Relaxed structures: In3Se2S2

In In3Se2S2, a fraction x of the In atoms was replaced by Al. Every composition used one cell of 7 atoms with 3 of these sites, and the atoms and the lattice relaxed.

In3Se2S2 (C2/m), relaxed in SG4 (VASP):
{"group": "C2/m", "cell": {"a": 12.744, "b": 3.848, "c": 6.667, "beta": 97.96}, "sites": [["In", "2a", 0, 0, 0], ["In", "4i", 0.2406, 0.5, 0.2492], ["S", "4i", 0.1306, 0.5, 0.8844], ["Se", "4i", 0.1205, 0, 0.3841]]}

In3Se2S2 (C2/m), relaxed in HSEsol (our DFT code):
{"group": "C2/m", "cell": {"a": 12.748, "b": 3.842, "c": 6.667, "beta": 98.05}, "sites": [["In", "2a", 0, 0, 0], ["In", "4i", 0.2424, 0.5, 0.2501], ["S", "4i", 0.1314, 0.5, 0.8877], ["Se", "4i", 0.1233, 0, 0.3813]]}

In3Se2S2 (C2/m), relaxed in LDA (CP2K):
{"group": "C2/m", "cell": {"a": 12.649, "b": 3.835, "c": 6.637, "beta": 97.77}, "sites": [["In", "2a", 0, 0, 0], ["In", "4i", 0.2405, 0.5, 0.2506], ["S", "4i", 0.1309, 0.5, 0.8861], ["Se", "4i", 0.12, 0, 0.3847]]}

AlIn2Se2S2 (C2/m), relaxed in PBEsol (our DFT code):
{"group": "C2/m", "cell": {"a": 12.169, "b": 3.725, "c": 6.748, "beta": 99.69}, "sites": [["Al", "2a", 0, 0, 0], ["In", "4i", 0.2468, 0.5, 0.2528], ["S", "4i", 0.116, 0.5, 0.8951], ["Se", "4i", 0.1124, 0, 0.3648]]}

AlIn2Se2S2 (C2/m), relaxed in SG4 (VASP):
{"group": "C2/m", "cell": {"a": 12.145, "b": 3.712, "c": 6.709, "beta": 99.68}, "sites": [["Al", "2a", 0, 0, 0], ["In", "4i", 0.2462, 0.5, 0.2522], ["S", "4i", 0.1156, 0.5, 0.8931], ["Se", "4i", 0.1114, 0, 0.3662]]}

AlIn2Se2S2 (C2/m), relaxed in r2SCAN+D3(BJ) (our DFT code):
{"group": "C2/m", "cell": {"a": 12.193, "b": 3.725, "c": 6.773, "beta": 99.81}, "sites": [["Al", "2a", 0, 0, 0], ["In", "4i", 0.2493, 0.5, 0.2541], ["S", "4i", 0.1162, 0.5, 0.8966], ["Se", "4i", 0.1142, 0, 0.3624]]}

AlIn2Se2S2 (C2/m), relaxed in HSE06 (our DFT code):
{"group": "C2/m", "cell": {"a": 12.231, "b": 3.739, "c": 6.85, "beta": 100.18}, "sites": [["Al", "2a", 0, 0, 0], ["In", "4i", 0.2493, 0.5, 0.2526], ["S", "4i", 0.1164, 0.5, 0.8987], ["Se", "4i", 0.1163, 0, 0.3596]]}

AlIn2Se2S2 (C2/m), relaxed in HSEsol (our DFT code):
{"group": "C2/m", "cell": {"a": 12.106, "b": 3.705, "c": 6.754, "beta": 99.91}, "sites": [["Al", "2a", 0, 0, 0], ["In", "4i", 0.2486, 0.5, 0.2533], ["S", "4i", 0.1168, 0.5, 0.8969], ["Se", "4i", 0.1148, 0, 0.3627]]}

AlIn2Se2S2 (C2/m), relaxed in LDA (CP2K):
{"group": "C2/m", "cell": {"a": 12.085, "b": 3.702, "c": 6.689, "beta": 99.6}, "sites": [["Al", "2a", 0, 0, 0], ["In", "4i", 0.246, 0.5, 0.2533], ["S", "4i", 0.1162, 0.5, 0.8952], ["Se", "4i", 0.1114, 0, 0.3664]]}

Al2InSe2S2 (Cm), unstable to distortion according to a learned potential, relaxed in PBEsol (our DFT code):
{"group": "Cm", "cell": {"a": 11.934, "b": 3.636, "c": 6.579, "beta": 99.49}, "sites": [["Al", "2a", 0.2435, 0.5, 0.2437], ["Al", "2a", 0.4964, 0.5, 0.9998], ["In", "2a", 0.2532, 0, 0.7452], ["S", "2a", 0.1199, 0.5, 0.9114], ["S", "2a", 0.3743, 0, 0.1238], ["Se", "2a", 0.1242, 0, 0.3574], ["Se", "2a", 0.3885, 0.5, 0.6187]]}

Al2InSe2S2 (Cm), unstable to distortion according to a learned potential, relaxed in r2SCAN+D3(BJ) (our DFT code):
{"group": "Cm", "cell": {"a": 11.941, "b": 3.635, "c": 6.601, "beta": 99.55}, "sites": [["Al", "2a", 0.2442, 0.5, 0.2433], ["Al", "2a", 0.4967, 0.5, 0.0002], ["In", "2a", 0.2516, 0, 0.744], ["S", "2a", 0.12, 0.5, 0.9127], ["S", "2a", 0.3743, 0, 0.1224], ["Se", "2a", 0.1257, 0, 0.3558], ["Se", "2a", 0.3875, 0.5, 0.6217]]}

Al2InSe2S2 (Cm), unstable to distortion according to a learned potential, relaxed in LDA (CP2K):
{"group": "Cm", "cell": {"a": 11.848, "b": 3.613, "c": 6.528, "beta": 99.42}, "sites": [["Al", "2a", 0.2426, 0.5, 0.2453], ["Al", "2a", 0.4968, 0.5, 0.9997], ["In", "2a", 0.2541, 0, 0.7451], ["S", "2a", 0.12, 0.5, 0.9117], ["S", "2a", 0.3741, 0, 0.1228], ["Se", "2a", 0.1233, 0, 0.3585], ["Se", "2a", 0.3892, 0.5, 0.617]]}

Al3Se2S2 (C2/m), relaxed in PBEsol (our DFT code):
{"group": "C2/m", "cell": {"a": 11.829, "b": 3.558, "c": 6.273, "beta": 98.47}, "sites": [["Al", "2a", 0, 0, 0], ["Al", "4i", 0.2433, 0.5, 0.2465], ["S", "4i", 0.1294, 0.5, 0.8921], ["Se", "4i", 0.1247, 0, 0.3774]]}

Al3Se2S2 (C2/m), relaxed in SG4 (VASP):
{"group": "C2/m", "cell": {"a": 11.783, "b": 3.544, "c": 6.244, "beta": 98.53}, "sites": [["Al", "2a", 0, 0, 0], ["Al", "4i", 0.2428, 0.5, 0.2456], ["S", "4i", 0.1291, 0.5, 0.8903], ["Se", "4i", 0.1238, 0, 0.3782]]}

Al3Se2S2 (C2/m), relaxed in r2SCAN+D3(BJ) (our DFT code):
{"group": "C2/m", "cell": {"a": 11.825, "b": 3.556, "c": 6.276, "beta": 98.51}, "sites": [["Al", "2a", 0, 0, 0], ["Al", "4i", 0.2437, 0.5, 0.2471], ["S", "4i", 0.1294, 0.5, 0.8935], ["Se", "4i", 0.1258, 0, 0.3763]]}

Al3Se2S2 (C2/m), relaxed in HSE06 (our DFT code):
{"group": "C2/m", "cell": {"a": 11.896, "b": 3.567, "c": 6.309, "beta": 98.68}, "sites": [["Al", "2a", 0, 0, 0], ["Al", "4i", 0.2434, 0.5, 0.2457], ["S", "4i", 0.1298, 0.5, 0.8941], ["Se", "4i", 0.1268, 0, 0.3749]]}

Al3Se2S2 (C2/m), relaxed in HSEsol (our DFT code):
{"group": "C2/m", "cell": {"a": 11.792, "b": 3.543, "c": 6.258, "beta": 98.57}, "sites": [["Al", "2a", 0, 0, 0], ["Al", "4i", 0.2436, 0.5, 0.2468], ["S", "4i", 0.1296, 0.5, 0.8934], ["Se", "4i", 0.1256, 0, 0.3762]]}

Al3Se2S2 (C2/m), relaxed in LDA (CP2K):
{"group": "C2/m", "cell": {"a": 11.732, "b": 3.531, "c": 6.234, "beta": 98.4}, "sites": [["Al", "2a", 0, 0, 0], ["Al", "4i", 0.2427, 0.5, 0.2479], ["S", "4i", 0.1296, 0.5, 0.8935], ["Se", "4i", 0.124, 0, 0.3782]]}
